SiGe11 (P3m1)

SiGe11 was derived from SnGe11 (P3m1; itself made from Ge by substitution) by replacing Sn by Si.

The geometry is from PBE (GPAW, 550 eV cutoff) under symmetry constraints. Single-point runs followed with the hybrid HSE06 (VASP). Values from the machine-learned potential PET-OMAD-S follow a separate relaxation.

Computing times, on virtual CPUs of a shared server
Method | k-points | One run
PBE (GPAW) | 8×8×2 | 2.2 min on 2 CPUs
HSE06 (VASP) | 5×5×1 | not given
PET-OMAD-S | n/a | under 1 s on 1 CPU
One run is the wall time to compute the 12-atom cell from scratch, at fixed geometry with those k-points, plus any analysis of its bands, orbitals and charges, which differs between methods.

The HSE06 k-mesh misses a band edge, which was reached by a step of 0.16 eV along the PBE bands.

{"space_group": "P3m1 (No. 156)", "abc_angstrom": [4.045, 4.045, 19.997], "angles": [90, 90, 120], "sites": [["Ge", "1b", 0.3333, 0.6667, 0.0235], ["Ge", "1a", 0, 0, 0.185], ["Ge", "1a", 0, 0, 0.3105], ["Ge", "1b", 0.3333, 0.6667, 0.3528], ["Ge", "1a", 0, 0, 0.5204], ["Ge", "1b", 0.3333, 0.6667, 0.4781], ["Ge", "1a", 0, 0, 0.6457], ["Ge", "1b", 0.3333, 0.6667, 0.6881], ["Ge", "1a", 0, 0, 0.8557], ["Ge", "1b", 0.3333, 0.6667, 0.8134], ["Ge", "1a", 0, 0, 0.9809], ["Si", "1b", 0.3333, 0.6667, 0.1459]]}

Property | Method and value
Band gap (eV) | PBE gives 0.00, HSE06 gives 0.17
Formation energy (eV/atom) | PBE gives 0.025, PET-OMAD-S gives 0.009
Volume per atom (Å³) | PBE gives 23.61, PET-OMAD-S gives 22.49
Bulk modulus (GPa) | PET-OMAD-S gives 68

It has no band gap in PBE.

At 0 K, PET-OMAD-S finds no imaginary vibration in a supercell of 48 atoms. In PBE it is unstable against its elements.